Orthorhombic Y2PtP from first principles

Y2PtP was modelled from Ca2PtP (Amm2) by replacing Ca by Y.

How was it computed?
r2SCAN: meta-GGA DFT (our DFT code), gave the structure
HSE06: hybrid DFT (our DFT code), relaxed for itself

Computing times, on virtual CPUs of a shared AMD EPYC server
Method | k-points | One run
r2SCAN (our DFT code) | 8×9×9 | 48 s on 1 CPU
SCAN (GPAW) | 8×9×9 | not given
HSE06 (our DFT code) | 7×7×7 | 98 s on 2 CPUs
One run is the wall time to compute the 4-atom cell from scratch, at fixed geometry with those k-points, plus any analysis of its bands, orbitals and charges, which differs between methods.

The formation energy's elemental references include orthorhombic P. The plasma energy is the unscreened one, from the bands' slopes on the Fermi surface, which was sampled on a fine grid of its own, and not on the k-mesh. It is not the plasmon's energy, which is shifted by transitions between bands. Among metals that have been measured, Drude fits to optical data mostly come within 10% of such values for simple and noble metals. They are up to about 40% lower for transition metals and their compounds, and lower still for strongly correlated ones. The mean over directions is a root mean square. Spin-orbit coupling can matter with Pt: in tests on metals with 5d elements, it lowered the plasma energy by 5% typically and 17% at most. The resistivity is only the part that phonons cause in a perfect, ordered crystal, by the Boltzmann equation with harmonic phonons and no thermal expansion. In tests, half of 74 compounds measured 1.1 to 2 times r2SCAN's value, or 1.2 to 2.1 times PBEsol's, in part from their defects. A quarter measured more, carbides often several times as much, and a few about a third less than was computed. Spin-orbit coupling is left out, and can matter with Pt: in tests with Ta, W, Re, Ir and Pt, leaving it out put the resistivity 4 to 36% low. The mean over directions is the inverse of the mean conductivity, and is near a polycrystal's value. HSE06 tends to make a metal's bands too wide and its moments too large, so a GGA is often nearer to measurement.

Where are the atoms?
{"space_group": "Amm2 (No. 38)", "abc_angstrom": [4.174, 3.914, 10.602], "angles": [90, 90, 90], "sites": [["P", "2b", 0.5, 0, 0.5597], ["Y", "2a", 0, 0, 0.0064], ["Y", "2b", 0.5, 0, 0.2826], ["Pt", "2a", 0, 0, 0.7332]]}

What does the calculation predict?
Property | r2SCAN | HSE06
Formation energy (eV/atom) | −1.494 | −1.519
Volume per atom (Å³) | 21.65 | 21.50
Resistivity from phonons at 300 K (mean over directions), in μΩ cm | 29.2 | n/a
Drude plasma energy (mean over directions), in eV | 3.52 | n/a

It has no band gap in r2SCAN. It has none in HSE06 either. Local-orbital vdW-DF2 in the program SIESTA disagrees on the volume per atom, giving 23.54 Å³.

What is known of its stability?
At 0 K, r2SCAN finds no imaginary vibration in a supercell of 108 atoms.